Relaxed structures: Ni2MnGa

Biaxial strain was applied to Ni2MnGa in the (001) plane. Positive strain is tensile. The atoms and the rest of the lattice relaxed, so that the only stress is the imposed one.

Ni2MnGa (Fm-3m), spin-polarized, unstable to distortion according to a learned potential, relaxed in PBE (GPAW):
{"group": "Fm-3m", "cell": {"a": 5.808}, "sites": [["Ga", "4a", 0, 0, 0], ["Mn", "4b", 0, 0, 0.5], ["Ni", "8c", 0.25, 0.25, 0.25]]}

Ni2MnGa (Fm-3m), -1% biaxial strain in the (001) plane, spin-polarized, relaxed in PBE (GPAW):
{"group": "I4/mmm", "cell": {"a": 4.066, "c": 5.93}, "sites": [["Ga", "2a", 0, 0, 0], ["Mn", "2b", 0, 0, 0.5], ["Ni", "4d", 0, 0.5, 0.25]]}

Ni2MnGa (Fm-3m), -0.5% biaxial strain in the (001) plane, spin-polarized, relaxed in PBE (GPAW):
{"group": "I4/mmm", "cell": {"a": 4.087, "c": 5.869}, "sites": [["Ga", "2a", 0, 0, 0], ["Mn", "2b", 0, 0, 0.5], ["Ni", "4d", 0, 0.5, 0.25]]}

Ni2MnGa (Fm-3m), +0.5% biaxial strain in the (001) plane, spin-polarized, relaxed in PBE (GPAW):
{"group": "I4/mmm", "cell": {"a": 4.128, "c": 5.752}, "sites": [["Ga", "2a", 0, 0, 0], ["Mn", "2b", 0, 0, 0.5], ["Ni", "4d", 0, 0.5, 0.25]]}

Ni2MnGa (Fm-3m), +1% biaxial strain in the (001) plane, spin-polarized, relaxed in PBE (GPAW):
{"group": "I4/mmm", "cell": {"a": 4.148, "c": 5.698}, "sites": [["Ga", "2a", 0, 0, 0], ["Mn", "2b", 0, 0, 0.5], ["Ni", "4d", 0, 0.5, 0.25]]}

Ni2MnGa (Fm-3m), +1% biaxial strain in the (001) plane, spin-polarized, relaxed in PBEsol (VASP):
{"group": "I4/mmm", "cell": {"a": 4.078, "c": 5.607}, "sites": [["Ga", "2a", 0, 0, 0], ["Mn", "2b", 0, 0, 0.5], ["Ni", "4d", 0, 0.5, 0.25]]}

Ni2MnGa (Fm-3m), +1% biaxial strain in the (001) plane, other dimensions held, spin-polarized, relaxed in PBE (GPAW):
{"group": "I4/mmm", "cell": {"a": 4.148, "c": 5.808}, "sites": [["Ga", "2a", 0, 0, 0], ["Mn", "2b", 0, 0, 0.5], ["Ni", "4d", 0, 0.5, 0.25]]}
